Computed properties of OsMnCoSi (F-43m)

OsMnCoSi was built from RuFeCoSi (F-43m; itself made from Co2FeSi by substitution) by replacing Fe by Mn, then replacing Ru by Os.

Method
We optimised the atoms and lattice with plane-wave PBEsol, keeping the symmetry. For comparison we relaxed it with the machine-learned potential MACE-MPA-0 and r2SCAN.

Computing times, on virtual CPUs of a shared Intel Xeon (Granite Rapids) server
Method | k-points | One run
PBEsol | 12×12×12 | 71 s on 1 CPU
r2SCAN | 12×12×12 | 2 min on 1 CPU
MACE-MPA-0 | n/a | under 1 s on 1 CPU
One run is the wall time to compute the 4-atom cell from scratch, at fixed geometry with those k-points, plus any analysis of its bands, orbitals and charges, which differs between methods.

The density of states is a broadened average over interpolated bands, and can be 20% or more from the value at the Fermi level itself. The formation energy's elemental references include antiferromagnetic fcc Mn. The Fermi velocity is from interpolated bands, which at times puts it 10 to 20% too low. Bulk OsMnCoSi was computed with parallel spins. At its relaxed geometry under PBEsol, one antiparallel start ends about 30 meV per magnetic atom higher, and no other order was tried.

Structure
The crystal is cubic (F-43m). Its primitive cell in POSCAR format:
OsMnCoSi
1.0
0 2.8771 2.8771
2.8771 0 2.8771
2.8771 2.8771 0
Si Mn Co Os
1 1 1 1
Direct
0.5 0.5 0.5
0 0 0
0.75 0.75 0.75
0.25 0.25 0.25

Properties
Property | PBEsol | MACE-MPA-0 | r2SCAN
Formation energy (eV/atom) | −0.294 | −0.322 | −0.366
Spin moment per atom (μB) | 1.00 | n/a | 1.00
Volume per atom (Å³) | 11.91 | 12.23 | 12.11
Bulk modulus (GPa) | 272 | 219 | n/a
Density of states at E_F (states/eV per atom) | 0.58 | n/a | 0.52
Shear modulus (GPa) | 107 | 99 | n/a
Debye temperature from elasticity (K) | 444 | 427 | n/a
Highest phonon at Γ (cm⁻¹) | 312 | 291 | n/a
Mean Fermi velocity (10⁵ m/s) | 2.0 | n/a | 2.0

It has no band gap in PBEsol, and the states at the Fermi level are mainly Mn d, Os d and Co d.

Stability
At 0 K, PBEsol finds no imaginary vibration at the zone centre.